SnReSeTe3 (P3m1)

SnReSeTe3 was modelled from SnMoSeTe3 (P3m1; itself made from Mo2SeTe3 by substitution) by replacing Mo by Re.

VASP relaxed the cell in rev-vdW-DF2, with PBE PAW potentials (Se, Sn_d, Te, Re), a 450 eV cutoff, Gaussian smearing of 0.1 eV.

Computing times, on virtual CPUs of a shared server
Method | k-points | One run
rev-vdW-DF2 (VASP) | 12×12×3 | 3.1 min on 2 CPUs
r2SCAN+rVV10 (VASP) | 12×12×3 | 12 min on 1 CPU
One run is the wall time to compute the 6-atom cell from scratch, at fixed geometry with those k-points, plus any analysis of its bands, orbitals and charges, which differs between methods.

A machine-learned potential finds that this structure, once disturbed, distorts and gains at least 110 meV per atom. The density of states is a broadened average over interpolated bands, and can be 20% or more from the value at the Fermi level itself.

The crystal is trigonal (P3m1). Its primitive cell in extended XYZ format, in Å:
6
Lattice="3.6839 0 0 -1.8419 3.1903 0 0 0 13.8556" pbc="T T T"
Se 0 0 1.404
Re 0 0 10.494
Sn 1.842 1.063 3.121
Te 1.842 1.063 12.177
Te 1.842 1.063 8.806
Te 0 0 5.565

Property | rev-vdW-DF2
Formation energy (eV/atom) | 0.075
Volume per atom (Å³) | 27.14
Density of states at E_F (states/eV per atom) | 0.66

It has no band gap in rev-vdW-DF2, and the states at the Fermi level are mainly Re d and Te p.

In rev-vdW-DF2 it is unstable against its elements.